Computed properties of Al2Ta3C5 (C2/m)

This crystal was derived from Zr2Ta3C5 (C2/m; itself made from TaC by substitution) by replacing Zr by Ti, then replacing Ti by Al.

How was it computed?
r2SCAN: meta-GGA DFT (VASP), gave the structure
PBE: plane-wave DFT (GPAW), relaxed for itself
PET-MAD-S 1.6: machine-learned potential, relaxed for itself

Computing times, on virtual CPUs of a shared server
Method | k-points | One run
r2SCAN (VASP) | 9×9×7 | not given
r2SCAN (GPAW) | 9×9×7 | 10 min on 8 CPUs
PBE (GPAW) | 9×9×7 | 3.8 min on 4 CPUs
PET-MAD-S 1.6 | n/a | under 1 s on 1 CPU
One run is the wall time to compute the 10-atom cell from scratch, at fixed geometry with those k-points, plus any analysis of its bands, orbitals and charges, which differs between methods.

The density of states is a broadened average over interpolated bands, and can be 20% or more from the value at the Fermi level itself. The formation energy's elemental references include diamond-cubic C.

Where are the atoms?
The crystal is monoclinic (C2/m). Its primitive cell in extended XYZ format, in Å:
10
Lattice="4.9172 -2.1903 0.0017 4.9172 2.1903 0.0017 -4.9156 0 4.9172" pbc="T T T"
C 1.987 0 1.011
C -0.966 0 1.973
C 5.885 0 2.947
C 2.932 0 3.909
C 4.917 0 0.002
Al 3.951 0 1.997
Al 0.968 0 2.923
Ta 0 0 0
Ta 6.866 0 1.001
Ta -1.947 0 3.919

What is known of its stability?
At 0 K, PET-MAD-S 1.6 finds no imaginary vibration in a supercell of 80 atoms.

What does the calculation predict?
Method | Formation energy (eV/atom) | Volume per atom (Å³) | Bulk modulus (GPa) | Density of states at E_F (states/eV per atom)
r2SCAN | −0.371 | 10.60 | n/a | 0.16
PBE | −0.268 | 10.72 | n/a | 0.18
PET-MAD-S 1.6 | −0.423 | 10.53 | 277 | n/a

It has no band gap in r2SCAN, and the states at the Fermi level are mainly Ta d and C p.